Relaxed structures: MoPt2Cu

In MoPt2Cu, every Cu atom was replaced by Co, Ni, Ag or Au. Each began in the structure of MoPt2Cu, and the atoms and the lattice relaxed within its symmetry.

MoPt2Cu (P4/mmm), relaxed in OFR2 (VASP):
{"group": "P4/mmm", "cell": {"a": 2.748, "c": 7.487}, "sites": [["Cu", "1b", 0, 0, 0.5], ["Mo", "1a", 0, 0, 0], ["Pt", "2h", 0.5, 0.5, 0.2571]]}

MoPt2Cu (P4/mmm), relaxed in HSE06 (our DFT code):
{"group": "P4/mmm", "cell": {"a": 2.748, "c": 7.538}, "sites": [["Cu", "1b", 0, 0, 0.5], ["Mo", "1a", 0, 0, 0], ["Pt", "2h", 0.5, 0.5, 0.2536]]}

MoPt2Cu (P4/mmm), relaxed in HSE12s (our DFT code):
{"group": "P4/mmm", "cell": {"a": 2.744, "c": 7.535}, "sites": [["Cu", "1b", 0, 0, 0.5], ["Mo", "1a", 0, 0, 0], ["Pt", "2h", 0.5, 0.5, 0.2527]]}

MoPt2Cu (P4/mmm), relaxed in LDA (SIESTA):
{"group": "P4/mmm", "cell": {"a": 2.732, "c": 7.379}, "sites": [["Cu", "1b", 0, 0, 0.5], ["Mo", "1a", 0, 0, 0], ["Pt", "2h", 0.5, 0.5, 0.2582]]}

MoPt2Co (P4/mmm), spin-polarized, relaxed in r2SCAN (our DFT code):
{"group": "P4/mmm", "cell": {"a": 2.713, "c": 7.784}, "sites": [["Co", "1b", 0, 0, 0.5], ["Mo", "1a", 0, 0, 0], ["Pt", "2h", 0.5, 0.5, 0.257]]}

MoPt2Co (P4/mmm), spin-polarized, relaxed in PBEsol (our DFT code):
{"group": "P4/mmm", "cell": {"a": 2.697, "c": 7.663}, "sites": [["Co", "1b", 0, 0, 0.5], ["Mo", "1a", 0, 0, 0], ["Pt", "2h", 0.5, 0.5, 0.2605]]}

MoPt2Co (P4/mmm), spin-polarized, relaxed in OFR2 (VASP):
{"group": "P4/mmm", "cell": {"a": 2.699, "c": 7.717}, "sites": [["Co", "1b", 0, 0, 0.5], ["Mo", "1a", 0, 0, 0], ["Pt", "2h", 0.5, 0.5, 0.2596]]}

MoPt2Co (P4/mmm), spin-polarized, relaxed in HSE06 (our DFT code):
{"group": "P4/mmm", "cell": {"a": 2.729, "c": 7.806}, "sites": [["Co", "1b", 0, 0, 0.5], ["Mo", "1a", 0, 0, 0], ["Pt", "2h", 0.5, 0.5, 0.25]]}

MoPt2Co (P4/mmm), spin-polarized, relaxed in HSE12s (our DFT code):
{"group": "P4/mmm", "cell": {"a": 2.731, "c": 7.84}, "sites": [["Co", "1b", 0, 0, 0.5], ["Mo", "1a", 0, 0, 0], ["Pt", "2h", 0.5, 0.5, 0.2484]]}

MoPt2Co (P4/mmm), spin-polarized, relaxed in LDA (SIESTA):
{"group": "P4/mmm", "cell": {"a": 2.68, "c": 7.59}, "sites": [["Co", "1b", 0, 0, 0.5], ["Mo", "1a", 0, 0, 0], ["Pt", "2h", 0.5, 0.5, 0.2619]]}

MoPt2Ni (P4/mmm), relaxed in r2SCAN (our DFT code):
{"group": "P4/mmm", "cell": {"a": 2.715, "c": 7.623}, "sites": [["Mo", "1a", 0, 0, 0], ["Ni", "1b", 0, 0, 0.5], ["Pt", "2h", 0.5, 0.5, 0.259]]}

MoPt2Ni (P4/mmm), relaxed in PBEsol (our DFT code):
{"group": "P4/mmm", "cell": {"a": 2.705, "c": 7.569}, "sites": [["Mo", "1a", 0, 0, 0], ["Ni", "1b", 0, 0, 0.5], ["Pt", "2h", 0.5, 0.5, 0.2584]]}

MoPt2Ni (P4/mmm), relaxed in OFR2 (VASP):
{"group": "P4/mmm", "cell": {"a": 2.707, "c": 7.59}, "sites": [["Mo", "1a", 0, 0, 0], ["Ni", "1b", 0, 0, 0.5], ["Pt", "2h", 0.5, 0.5, 0.2589]]}

MoPt2Ni (P4/mmm), relaxed in HSE06 (our DFT code):
{"group": "P4/mmm", "cell": {"a": 2.7, "c": 7.641}, "sites": [["Mo", "1a", 0, 0, 0], ["Ni", "1b", 0, 0, 0.5], ["Pt", "2h", 0.5, 0.5, 0.2561]]}

MoPt2Ni (P4/mmm), relaxed in HSE12s (our DFT code):
{"group": "P4/mmm", "cell": {"a": 2.694, "c": 7.628}, "sites": [["Mo", "1a", 0, 0, 0], ["Ni", "1b", 0, 0, 0.5], ["Pt", "2h", 0.5, 0.5, 0.2556]]}

MoPt2Ni (P4/mmm), relaxed in LDA (SIESTA):
{"group": "P4/mmm", "cell": {"a": 2.689, "c": 7.508}, "sites": [["Mo", "1a", 0, 0, 0], ["Ni", "1b", 0, 0, 0.5], ["Pt", "2h", 0.5, 0.5, 0.2596]]}

MoPt2Ag (P4/mmm), relaxed in OFR2 (VASP):
{"group": "P4/mmm", "cell": {"a": 2.786, "c": 7.951}, "sites": [["Ag", "1b", 0, 0, 0.5], ["Mo", "1a", 0, 0, 0], ["Pt", "2h", 0.5, 0.5, 0.2344]]}

MoPt2Ag (P4/mmm), relaxed in HSE06 (our DFT code):
{"group": "P4/mmm", "cell": {"a": 2.802, "c": 7.94}, "sites": [["Ag", "1b", 0, 0, 0.5], ["Mo", "1a", 0, 0, 0], ["Pt", "2h", 0.5, 0.5, 0.2309]]}

MoPt2Ag (P4/mmm), relaxed in HSE12s (our DFT code):
{"group": "P4/mmm", "cell": {"a": 2.797, "c": 7.944}, "sites": [["Ag", "1b", 0, 0, 0.5], ["Mo", "1a", 0, 0, 0], ["Pt", "2h", 0.5, 0.5, 0.2303]]}

MoPt2Ag (P4/mmm), relaxed in LDA (SIESTA):
{"group": "P4/mmm", "cell": {"a": 2.765, "c": 7.876}, "sites": [["Ag", "1b", 0, 0, 0.5], ["Mo", "1a", 0, 0, 0], ["Pt", "2h", 0.5, 0.5, 0.2351]]}

MoPt2Au (P4/mmm), relaxed in PBEsol (our DFT code):
{"group": "P4/mmm", "cell": {"a": 2.784, "c": 7.986}, "sites": [["Au", "1b", 0, 0, 0.5], ["Mo", "1a", 0, 0, 0], ["Pt", "2h", 0.5, 0.5, 0.2331]]}

MoPt2Au (P4/mmm), relaxed in OFR2 (VASP):
{"group": "P4/mmm", "cell": {"a": 2.789, "c": 8.013}, "sites": [["Au", "1b", 0, 0, 0.5], ["Mo", "1a", 0, 0, 0], ["Pt", "2h", 0.5, 0.5, 0.2327]]}

MoPt2Au (P4/mmm), relaxed in HSE06 (our DFT code):
{"group": "P4/mmm", "cell": {"a": 2.804, "c": 7.965}, "sites": [["Au", "1b", 0, 0, 0.5], ["Mo", "1a", 0, 0, 0], ["Pt", "2h", 0.5, 0.5, 0.2306]]}

MoPt2Au (P4/mmm), relaxed in HSE12s (our DFT code):
{"group": "P4/mmm", "cell": {"a": 2.799, "c": 7.96}, "sites": [["Au", "1b", 0, 0, 0.5], ["Mo", "1a", 0, 0, 0], ["Pt", "2h", 0.5, 0.5, 0.2302]]}

MoPt2Au (P4/mmm), relaxed in LDA (SIESTA):
{"group": "P4/mmm", "cell": {"a": 2.773, "c": 7.93}, "sites": [["Au", "1b", 0, 0, 0.5], ["Mo", "1a", 0, 0, 0], ["Pt", "2h", 0.5, 0.5, 0.2327]]}

MoPt2Au (P4/mmm), held on the lattice of MoPt2Cu, relaxed in r2SCAN (our DFT code):
{"group": "P4/mmm", "cell": {"a": 2.757, "c": 7.512}, "sites": [["Au", "1b", 0, 0, 0.5], ["Mo", "1a", 0, 0, 0], ["Pt", "2h", 0.5, 0.5, 0.2379]]}

MoPt2Au (P4/mmm), held on the lattice of MoPt2Cu, relaxed in PBEsol (our DFT code):
{"group": "P4/mmm", "cell": {"a": 2.744, "c": 7.468}, "sites": [["Au", "1b", 0, 0, 0.5], ["Mo", "1a", 0, 0, 0], ["Pt", "2h", 0.5, 0.5, 0.2383]]}

MoPt2Au (P4/mmm), held on the lattice of MoPt2Cu, relaxed in OFR2 (VASP):
{"group": "P4/mmm", "cell": {"a": 2.748, "c": 7.487}, "sites": [["Au", "1b", 0, 0, 0.5], ["Mo", "1a", 0, 0, 0], ["Pt", "2h", 0.5, 0.5, 0.2383]]}

MoPt2Au (P4/mmm), held on the lattice of MoPt2Cu, relaxed in HSE06 (our DFT code):
{"group": "P4/mmm", "cell": {"a": 2.748, "c": 7.537}, "sites": [["Au", "1b", 0, 0, 0.5], ["Mo", "1a", 0, 0, 0], ["Pt", "2h", 0.5, 0.5, 0.2365]]}

MoPt2Au (P4/mmm), held on the lattice of MoPt2Cu, relaxed in HSE12s (our DFT code):
{"group": "P4/mmm", "cell": {"a": 2.744, "c": 7.534}, "sites": [["Au", "1b", 0, 0, 0.5], ["Mo", "1a", 0, 0, 0], ["Pt", "2h", 0.5, 0.5, 0.2363]]}

MoPt2Au (P4/mmm), held on the lattice of MoPt2Cu, relaxed in LDA (SIESTA):
{"group": "P4/mmm", "cell": {"a": 2.732, "c": 7.379}, "sites": [["Au", "1b", 0, 0, 0.5], ["Mo", "1a", 0, 0, 0], ["Pt", "2h", 0.5, 0.5, 0.2384]]}
